Relaxed structures: Sb2Te3

In a sheet of Sb2Te3, a fraction x of the Te atoms was replaced by S. Every composition used one cell of 20 atoms with 12 of these sites, and the atoms and the in-plane lattice relaxed.

A sheet of Sb2Te3, relaxed in PBE (VASP):
20
Lattice="10.7777 0 0 0 8.6032 0 0 0 18.469" pbc="T T F"
Te 8.84 3.226 5.99
Te 8.84 7.528 5.99
Te 5.258 1.075 7.313
Sb 10.373 1.075 7.312
Te 5.258 5.377 7.313
Sb 10.373 5.377 7.312
Sb 6.973 3.226 8.491
Sb 6.973 7.528 8.491
Te 1.817 3.226 8.685
Te 1.817 7.528 8.685
Te 8.96 1.075 9.784
Te 8.96 5.377 9.784
Sb 3.805 1.075 9.978
Sb 3.805 5.377 9.978
Sb 0.405 3.226 11.157
Te 5.519 3.226 11.156
Sb 0.405 7.528 11.157
Te 5.519 7.528 11.156
Te 1.938 1.075 12.479
Te 1.938 5.377 12.479

A sheet of Sb4Te5S, relaxed in PBE (VASP):
20
Lattice="10.8235 -0.0057 0 -0.0046 8.4433 0 0 0 19.48" pbc="T T F"
Te 8.787 3.153 6.533
S 8.988 7.376 6.893
Sb 10.339 0.943 7.828
Te 5.265 1.053 7.833
Te 5.327 5.279 7.789
Sb 10.347 5.372 7.834
Sb 7.005 3.175 9.013
Sb 7.032 7.367 9.044
Te 1.786 3.166 9.118
Te 1.813 7.379 9.13
Sb 3.787 1.07 10.436
Te 9.006 1.058 10.35
Te 9.033 5.271 10.362
Sb 3.814 5.262 10.467
Sb 0.472 3.066 11.646
Te 5.554 7.385 11.647
Te 5.492 3.158 11.691
Sb 0.48 7.494 11.652
S 1.831 1.061 12.587
Te 2.032 5.285 12.947

A sheet of Sb8Te7S5, relaxed in PBE (VASP):
20
Lattice="11.0081 -0.0208 0 -0.0158 8.314 0 0 0 19.281" pbc="T T F"
S 9.162 3.032 6.929
S 8.941 7.395 6.924
Te 5.512 1.062 7.616
Te 5.619 5.19 7.56
Sb 10.367 0.955 7.85
Sb 10.678 4.805 8.059
Sb 7.231 7.271 8.796
Te 1.806 7.262 8.907
Sb 7.19 3.132 8.995
S 1.384 3.183 9.199
Sb 3.932 0.931 10.17
Sb 3.884 5.293 10.229
Te 9.145 1.035 10.436
Te 9.155 5.191 10.413
S 5.175 7.293 11.162
Sb 0.452 3.043 11.508
Te 5.565 3.13 11.515
Sb 0.58 7.398 11.482
S 1.946 1.107 12.334
Te 2.199 5.224 12.723

A sheet of Sb8Te3S9, relaxed in PBE (VASP):
20
Lattice="11.1886 -0.0211 0 -0.0172 7.9392 0 0 0 19.0276" pbc="T T F"
S 8.969 2.996 6.999
S 9.05 6.958 7.033
Te 5.705 0.983 7.46
Sb 10.443 4.935 7.844
Sb 10.78 1.088 7.908
S 6.077 4.957 7.929
Te 1.794 6.952 8.59
Sb 7.28 6.928 8.944
S 1.438 2.956 8.978
Sb 7.259 2.994 9.008
Sb 3.863 0.987 10.014
Sb 3.894 4.923 10.1
S 9.858 0.974 10.16
Te 9.364 4.961 10.461
S 5.235 3.003 11.109
S 5.125 6.95 11.063
Sb 0.499 2.824 11.237
Sb 0.728 6.925 11.245
S 2.203 4.932 12.046
S 2.152 0.958 12.148

A sheet of Sb2S3, relaxed in PBE (VASP):
20
Lattice="10.9699 0 0 0 7.7543 0 0 0 18.7923" pbc="T T F"
S 8.891 2.908 6.898
S 8.891 6.785 6.898
Sb 10.529 0.969 7.703
Sb 10.529 4.846 7.703
S 5.99 0.969 7.815
S 5.99 4.846 7.815
S 1.433 2.908 8.853
Sb 7.247 2.908 8.913
S 1.433 6.785 8.853
Sb 7.247 6.785 8.913
Sb 3.723 0.969 9.879
S 9.537 0.969 9.939
Sb 3.723 4.846 9.879
S 9.537 4.846 9.939
S 4.979 2.908 10.977
S 4.979 6.785 10.977
Sb 0.441 2.908 11.089
Sb 0.441 6.785 11.089
S 2.079 0.969 11.894
S 2.079 4.846 11.894
